RhPt4Al5 (P4/mmm)

This crystal was derived from RhNi4Al5 (P4/mmm) by replacing Ni by Pt.

Our DFT code relaxed the cell in r2SCAN, with our DFT code's soft PAW datasets, plane waves to 500 eV, Gaussian smearing of 0.1 eV. That geometry also served for the hybrid HSE06 (our DFT code). A copy was also relaxed with PBEsol (our DFT code).

Computing times, on virtual CPUs of a shared AMD EPYC server
Method | k-points | One run
r2SCAN (our DFT code) | 10×10×2 | 34 s on 1 CPU
PBEsol (our DFT code) | 10×10×2 | 23 s on 1 CPU
LAK (VASP) | 10×10×2 | not given
HSE06 (our DFT code) | 10×10×2 | 51 s on 4 CPUs
PBEsol+DMFT (w2dynamics) | 12×12×2 | not given
One run is the wall time to compute the 10-atom cell from scratch, at fixed geometry with those k-points, plus any analysis of its bands, orbitals and charges, which differs between methods. DMFT's k-points and times are for primitive cells, which can have fewer atoms, and one run covers its bands and all the iterations of its loop.

HSE06 tends to make a metal's bands too wide and its moments too large, so a GGA is often nearer to measurement. The density of states is a broadened average over interpolated bands, and can be 20% or more from the value at the Fermi level itself.

The crystal is tetragonal (P4/mmm). Its primitive cell in JSON:
{"lattice_angstrom": [[3.0197, 0.0, 0.0], [0.0, 3.0197, 0.0], [0.0, 0.0, 15.554]], "species": ["Al", "Al", "Al", "Al", "Al", "Pt", "Pt", "Pt", "Pt", "Rh"], "fractional": [[0.5, 0.5, 0.5], [0.5, 0.5, 0.0954], [0.5, 0.5, 0.9046], [0.5, 0.5, 0.2972], [0.5, 0.5, 0.7028], [0.0, 0.0, 0.1954], [0.0, 0.0, 0.8046], [0.0, 0.0, 0.3988], [0.0, 0.0, 0.6012], [0.0, 0.0, 0.0]]}

Property | r2SCAN | HSE06 | PBEsol
Formation energy (eV/atom) | −1.015 | n/a | −0.960
Volume per atom (Å³) | 14.18 | n/a | 14.10
Density of states at E_F (states/eV per atom) | 0.37 | 0.30 | 0.40
Highest phonon at Γ (cm⁻¹) | n/a | n/a | 350

It has no band gap in r2SCAN, and the states at the Fermi level are mainly Al p, Pt d and Rh d. It has none in HSE06 either. Dynamical mean-field theory (PBEsol+DMFT in w2dynamics; U = 4.5 eV and J = 0.67 eV on Rh d) describes the paramagnet at 600 K. Such results depend on U and J. The paramagnet is a Fermi liquid. It has a mass enhancement of 1.0 and no large unscreened d moment.

At 0 K, PBEsol finds an imaginary vibration in a supercell of 320 atoms, which may only come from too few k-points.